Relaxed structures: Mn3FeAl4

A uniaxial stress strained Mn3FeAl4 along [001]. Positive strain is tensile. The atoms and the rest of the lattice relaxed, so that the only stress is the imposed one.

Mn3FeAl4 (P4/mmm), spin-polarized, relaxed in LDA (GPAW):
{"group": "P4/mmm", "cell": {"a": 2.817, "c": 11.941}, "sites": [["Al", "2h", 0.5, 0.5, 0.1271], ["Al", "2h", 0.5, 0.5, 0.385], ["Fe", "1b", 0, 0, 0.5], ["Mn", "1a", 0, 0, 0], ["Mn", "2g", 0, 0, 0.255]]}

Mn3FeAl4 (P4/mmm), -1.5% uniaxial strain along [001], spin-polarized, relaxed in PBEsol (VASP):
{"group": "P4/mmm", "cell": {"a": 2.848, "c": 12.007}, "sites": [["Al", "2h", 0.5, 0.5, 0.1275], ["Al", "2h", 0.5, 0.5, 0.3866], ["Fe", "1b", 0, 0, 0.5], ["Mn", "1a", 0, 0, 0], ["Mn", "2g", 0, 0, 0.2556]]}

Mn3FeAl4 (P4/mmm), -3% uniaxial strain along [001], spin-polarized, relaxed in PBEsol (VASP):
{"group": "P4/mmm", "cell": {"a": 2.866, "c": 11.824}, "sites": [["Al", "2h", 0.5, 0.5, 0.1269], ["Al", "2h", 0.5, 0.5, 0.3859], ["Fe", "1b", 0, 0, 0.5], ["Mn", "1a", 0, 0, 0], ["Mn", "2g", 0, 0, 0.255]]}

Mn3FeAl4 (P4/mmm), -4.5% uniaxial strain along [001], spin-polarized, relaxed in PBEsol (VASP):
{"group": "P4/mmm", "cell": {"a": 2.887, "c": 11.641}, "sites": [["Al", "2h", 0.5, 0.5, 0.1256], ["Al", "2h", 0.5, 0.5, 0.3849], ["Fe", "1b", 0, 0, 0.5], ["Mn", "1a", 0, 0, 0], ["Mn", "2g", 0, 0, 0.2539]]}

Mn3FeAl4 (P4/mmm), -4.5% uniaxial strain along [001], spin-polarized, relaxed in LDA (GPAW):
{"group": "P4/mmm", "cell": {"a": 2.874, "c": 11.405}, "sites": [["Al", "2h", 0.5, 0.5, 0.1256], ["Al", "2h", 0.5, 0.5, 0.3824], ["Fe", "1b", 0, 0, 0.5], ["Mn", "1a", 0, 0, 0], ["Mn", "2g", 0, 0, 0.2529]]}

Mn3FeAl4 (P4/mmm), -4.5% uniaxial strain along [001], other dimensions held, spin-polarized, relaxed in PBEsol (VASP):
{"group": "P4/mmm", "cell": {"a": 2.832, "c": 11.641}, "sites": [["Al", "2h", 0.5, 0.5, 0.1269], ["Al", "2h", 0.5, 0.5, 0.385], ["Fe", "1b", 0, 0, 0.5], ["Mn", "1a", 0, 0, 0], ["Mn", "2g", 0, 0, 0.2547]]}
